Ga4Al2PBi4Sb (P1)

Ga4Al2PBi4Sb was built from Ga4Al2PAs5 (R3; itself made from GaAs by substitution) by replacing As by Sb, then replacing 80% of the Sb by Bi in an ordered pattern.

Method
VASP relaxed the cell in r2SCAN, with PBE PAW potentials (Al, P, Ga_d, Sb, Bi_d), a 450 eV cutoff, Gaussian smearing of 0.1 eV. A copy was also relaxed with PBEsol (VASP) and the machine-learned potential PET-OMat-S.

Computing times, on virtual CPUs of a shared Intel Xeon server
Method | k-points | One run
r2SCAN (VASP) | 6×6×6 | 8.3 min on 16 CPUs
PBEsol (VASP) | 6×6×6 | 3.9 min on 16 CPUs
PET-OMat-S | n/a | under 1 s on 1 CPU
One run is the wall time to compute the 12-atom cell from scratch, at fixed geometry with those k-points, plus any analysis of its bands, orbitals and charges, which differs between methods.

The formation energy's elemental references include orthorhombic P. The density of states is a broadened average over interpolated bands, and can be 20% or more from the value at the Fermi level itself.

Properties
Property | Method and value
Formation energy (eV/atom) | r2SCAN gives −0.081, PBEsol gives 0.012, PET-OMat-S gives −0.010
Volume per atom (Å³) | r2SCAN gives 29.25, PBEsol gives 28.93, PET-OMat-S gives 30.62
Bulk modulus (GPa) | PET-OMat-S gives 41
Density of states within 0.4 eV of E_F (states/eV per atom) | r2SCAN gives 0.05, PBEsol gives 0.08

It has no band gap in r2SCAN.

Stability
At 0 K, PET-OMat-S finds no imaginary vibration at the zone centre.

Structure
The crystal is triclinic (P1). Its primitive cell in fractional coordinates:
a, b, c = 8.381, 8.379, 8.36 Å; α, β, γ = 53.43°, 53.43°, 53.35°
Al 0.833 0.8484 0.8424
Al 0.1659 0.1649 0.1539
P 0.3783 0.3722 0.3763
Ga 0.3461 0.0286 0.6314
Ga 0.4909 0.484 0.4954
Ga 0.6323 0.343 0.0288
Ga 0.0335 0.6322 0.3472
Sb 0.5311 0.2213 0.8756
Bi 0.8748 0.5343 0.2202
Bi 0.7126 0.7125 0.7156
Bi 0.2168 0.8752 0.5312
Bi 0.0367 0.0354 0.0341